Crystal record: TiAg2In (Fm-3m)

This crystal was modelled from TiCu2In (Fm-3m) by replacing Cu by Ag.

How was it computed?
VASP relaxed the cell in PBEsol, with PBE PAW potentials (Ti_sv, Ag, In_d), a 500 eV cutoff, Gaussian smearing of 0.1 eV. A copy was also relaxed with the machine-learned potential PET-OMAD-S.

Computing times, on virtual CPUs of a shared Intel Xeon server
Method | k-points | One run
PBEsol (VASP) | 11×11×11 | 44 s on 1 CPU
MS2 (VASP) | 11×11×11 | 4.8 min on 1 CPU
PET-OMAD-S | n/a | under 1 s on 1 CPU
One run is the wall time to compute the 4-atom cell from scratch, at fixed geometry with those k-points, plus any analysis of its bands, orbitals and charges, which differs between methods.

The thermal expansion is from quasi-harmonic theory to first order, for the perfect crystal. Against 85 measured crystals, PBEsol's mean coefficient was typically 8% off in insulators and 12% in metals, mostly too low, and one time in ten a quarter off or more. The phonons were computed in supercells, with k-meshes of their own and a smearing of 0.3 eV. The learned potential's expansion is only a rough guide: typically 10% off PBEsol's, and at times a third or more. A metal's electrons add a small part, which the learned potential leaves out. The heat capacity is that of harmonic phonons and any free electrons at the static lattice, with the work of expansion. Against 97 measured crystals, PBEsol's heat capacity was typically 1.5% off, and one time in ten 5% or more.

Where are the atoms?
data_TiAg2In
_symmetry_space_group_name_H-M 'Fm-3m'
_symmetry_Int_Tables_number 225
_cell_length_a 6.543
_cell_length_b 6.543
_cell_length_c 6.543
_cell_angle_alpha 90
_cell_angle_beta 90
_cell_angle_gamma 90
loop_
_atom_site_label
_atom_site_fract_x
_atom_site_fract_y
_atom_site_fract_z
Ti1 0 0 0.5
Ag1 0.25 0.25 0.25
In1 0 0 0

What is known of its stability?
At 0 K, PBEsol finds no imaginary vibration at the zone centre.

What does the calculation predict?
Property | PBEsol | PET-OMAD-S
Formation energy (eV/atom) | −0.050 | −0.041
Volume per atom (Å³) | 17.50 | 17.50
Mean linear thermal expansion coefficient at 300 K (10⁻⁶/K) | 14.3 | 16.8
Heat capacity at constant pressure at 300 K (J/(K·mol of atoms)) | 25.2 | 25.0

It has no band gap in PBEsol, and the states at the Fermi level are mainly Ti d.